Trigonal Sn6Ge5Si5 from first principles

The starting structure is that of Ge (P6_3/mmc), with 3/8 of the Ge replaced by Sn and 5/16 of the Ge replaced by Si in one ordered arrangement.

Method
VASP relaxed the cell in r2SCAN, with PBE PAW potentials (Si, Ge_d, Sn_d), a 500 eV cutoff, Gaussian smearing of 0.02 eV. A copy was also relaxed with the machine-learned potential PET-OMat-S+D3(BJ).

Computing times, on virtual CPUs of a shared Intel Xeon server
Method | k-points | One run
r2SCAN (VASP) | 7×7×1 | not given
r2SCAN (GPAW) | 7×7×1 | 15 min on 8 CPUs
PET-OMat-S+D3(BJ) | n/a | under 1 s on 1 CPU
One run is the wall time to compute the 16-atom cell from scratch, at fixed geometry with those k-points, plus any analysis of its bands, orbitals and charges, which differs between methods.

Structure
The crystal is trigonal (P3m1). Its primitive cell in POSCAR format:
Sn6Ge5Si5
1.0
2.0962 3.6307 0
-4.1923 0 0
0 0 27.5628
Si Ge Sn
5 5 6
Direct
0 0 0.2931
0 0 0.0526
0.3333 0.6667 0.0765
0.3333 0.6667 0.6647
0.3333 0.6667 0.5786
0 0 0.2066
0.6667 0.3333 0.4217
0 0 0.7931
0 0 0.5524
0.6667 0.3333 0.9236
0 0 0.4563
0.3333 0.6667 0.1717
0.6667 0.3333 0.3256
0 0 0.6975
0 0 0.9582
0.6667 0.3333 0.8276

Properties
Property | r2SCAN | PET-OMat-S+D3(BJ)
Formation energy (eV/atom) | 0.119 | 0.111
Volume per atom (Å³) | 26.22 | 26.48
Bulk modulus (GPa) | n/a | 45

It has no band gap in r2SCAN.

Stability
At 0 K, PET-OMat-S+D3(BJ) finds no imaginary vibration in a supercell of 64 atoms. In r2SCAN it is unstable against its elements.